Relaxed structures: ZrC

One point defect at a time was put into ZrC: C vacancy; Zr vacancy. The perfect cell has 32 atoms. Its lattice was held, and the atoms relaxed.

A neutral C vacancy in ZrC (Fm-3m), 32-atom cell, relaxed in PBEsol (VASP):
{"group": "Im-3m", "cell": {"a": 9.343}, "sites": [["C", "6b", 0, 0, 0.5], ["C", "24h", 0, 0.249, 0.249], ["Zr", "8c", 0.25, 0.25, 0.25], ["Zr", "12d", 0, 0.25, 0.5], ["Zr", "12e", 0, 0, 0.2583]]}

A neutral Zr vacancy in ZrC (Fm-3m), 32-atom cell, relaxed in PBEsol (VASP):
{"group": "Im-3m", "cell": {"a": 9.343}, "sites": [["C", "8c", 0.25, 0.25, 0.25], ["C", "12d", 0, 0.25, 0.5], ["C", "12e", 0, 0, 0.2607], ["Zr", "6b", 0, 0, 0.5], ["Zr", "24h", 0, 0.2484, 0.2484]]}
